Relaxed structures: TaC

One point defect at a time was put into TaC: Ta vacancy (site 1 of 2); Ta vacancy (site 2 of 2). The perfect cell has 32 atoms. Its lattice was held, and the atoms relaxed.

A neutral Ta vacancy (site 1 of 2) in TaC (P63mc), 32-atom cell, relaxed in r2SCAN (VASP):
{"group": "P3m1", "cell": {"a": 6.824, "c": 11.073}, "sites": [["C", "1a", 0, 0, 0.742], ["C", "1b", "1/3", "2/3", 0.2479], ["C", "1c", "2/3", "1/3", 0.0032], ["C", "1c", "2/3", "1/3", 0.4982], ["C", "3d", 0.1682, 0.3365, 0.5014], ["C", "3d", 0.1761, 0.3523, 0.0004], ["C", "3d", 0.3307, 0.1654, 0.2478], ["C", "3d", 0.5004, 0.0009, 0.7525], ["Ta", "1b", "1/3", "2/3", 0.4342], ["Ta", "1c", "2/3", "1/3", 0.1918], ["Ta", "1c", "2/3", "1/3", 0.689], ["Ta", "3d", 0.0021, 0.5011, 0.9414], ["Ta", "3d", 0.1632, 0.3263, 0.6917], ["Ta", "3d", 0.167, 0.3341, 0.1839], ["Ta", "3d", 0.3316, 0.1658, 0.4361]]}

A neutral Ta vacancy (site 1 of 2) in TaC (P63mc), 32-atom cell, relaxed in PBE (VASP):
{"group": "P3m1", "cell": {"a": 6.849, "c": 11.095}, "sites": [["C", "1a", 0, 0, 0.7425], ["C", "1b", "1/3", "2/3", 0.2465], ["C", "1c", "2/3", "1/3", 0.0037], ["C", "1c", "2/3", "1/3", 0.4995], ["C", "3d", 0.1682, 0.3364, 0.5015], ["C", "3d", 0.1759, 0.3518, 0.0004], ["C", "3d", 0.3309, 0.1655, 0.2474], ["C", "3d", 0.5003, 0.0005, 0.7521], ["Ta", "1b", "1/3", "2/3", 0.4332], ["Ta", "1c", "2/3", "1/3", 0.1928], ["Ta", "1c", "2/3", "1/3", 0.6899], ["Ta", "3d", 0.002, 0.501, 0.9412], ["Ta", "3d", 0.1632, 0.3265, 0.692], ["Ta", "3d", 0.1667, 0.3334, 0.1844], ["Ta", "3d", 0.3321, 0.1661, 0.4357]]}

A neutral Ta vacancy (site 2 of 2) in TaC (P63mc), 32-atom cell, relaxed in r2SCAN (VASP):
{"group": "P3m1", "cell": {"a": 6.824, "c": 11.073}, "sites": [["C", "1a", 0, 0, 0.2539], ["C", "1b", "1/3", "2/3", 0.0092], ["C", "1b", "1/3", "2/3", 0.4454], ["C", "1c", "2/3", "1/3", 0.7506], ["C", "3d", 0.1606, 0.3212, 0.7565], ["C", "3d", 0.3295, 0.1648, 0.5075], ["C", "3d", 0.331, 0.1655, 0.9948], ["C", "3d", 0.506, 0.0119, 0.2462], ["Ta", "1a", 0, 0, 0.4405], ["Ta", "1b", "1/3", "2/3", 0.2064], ["Ta", "1c", "2/3", "1/3", 0.9346], ["Ta", "3d", 0.1714, 0.3428, 0.9381], ["Ta", "3d", 0.3257, 0.1629, 0.6992], ["Ta", "3d", 0.3279, 0.164, 0.1844], ["Ta", "3d", 0.5059, 0.0117, 0.4322]]}
